Cu2Sb2S5 (C2/m)

The starting structure is a calculated one from the Alexandria database (agm003316996).

r2SCAN+D3(BJ): meta-GGA DFT (our DFT code), gave the structure
HSE06+D3(BJ): hybrid DFT (our DFT code), at the r2SCAN+D3(BJ) geometry
rVV10: plane-wave DFT (our DFT code), relaxed for itself

Computing times, on virtual CPUs of a shared AMD EPYC server
Method | k-points | One run
r2SCAN+D3(BJ) (our DFT code) | 8×5×8 | 91 s on 1 CPU
r2SCAN+D3(BJ) (VASP) | 8×5×8 | not given
rVV10 (our DFT code) | 8×5×8 | 68 s on 1 CPU
OFR2 (VASP) | 8×5×8 | not given
r2SCAN+D3(BJ)-ATM+SOC (our DFT code) | 8×5×8 | 1.9 min on 2 CPUs
mBEEF (VASP) | 8×5×8 | not given
HSE06+D3(BJ) (our DFT code) | 8×5×8 | 66 s on 8 CPUs
PBEsol+DMFT (w2dynamics) | 10×6×10 | not given
One run is the wall time to compute the 9-atom cell from scratch, at fixed geometry with those k-points, plus any analysis of its bands, orbitals and charges, which differs between methods. DMFT's k-points and times are for primitive cells, which can have fewer atoms, and one run covers its bands and all the iterations of its loop.

The formation energy's elemental references include the S8 molecule. HSE06+D3(BJ) tends to make a metal's bands too wide and its moments too large, so a GGA is often nearer to measurement. The density of states is a broadened average over interpolated bands, and can be 20% or more from the value at the Fermi level itself.

Monoclinic, C2/m (No. 12), with a = 16.739 Å, b = 3.808 Å, c = 6.140 Å, β = 98.6°
S 2a (0, 0, 0), 4i (0.1513, 0, 0.543), 4i (0.6689, 0, 0.064)
Cu 4i (0.8714, 0, 0.105)
Sb 4i (0.5731, 0, 0.330)

At 0 K, rVV10 finds no imaginary vibration at the zone centre.

Property | Method and value
Formation energy (eV/atom) | r2SCAN+D3(BJ) gives −0.267, rVV10 gives −0.267
Volume per atom (Å³) | r2SCAN+D3(BJ) gives 21.50, rVV10 gives 22.72
Bulk modulus (GPa) | rVV10 gives 37
Density of states at E_F (states/eV per atom) | r2SCAN+D3(BJ) gives 0.55, HSE06+D3(BJ) gives 0.44, rVV10 gives 0.61
Shear modulus (GPa) | rVV10 gives 11
Highest phonon at Γ (cm⁻¹) | rVV10 gives 306

It has no band gap in r2SCAN+D3(BJ), and the states at the Fermi level are mainly S p and Cu d. It has none in HSE06+D3(BJ) either. Dynamical mean-field theory (PBEsol+DMFT in w2dynamics; U = 9.4 eV and J = 0.98 eV on Cu d; a static U of 3 eV on S p and 2 eV on Sb p) describes the paramagnet at 600 K. Such results depend on U and J, and some true Mott insulators stay metals. The paramagnet is a Fermi liquid. It has a mass enhancement of 1.0 and no large unscreened d moment.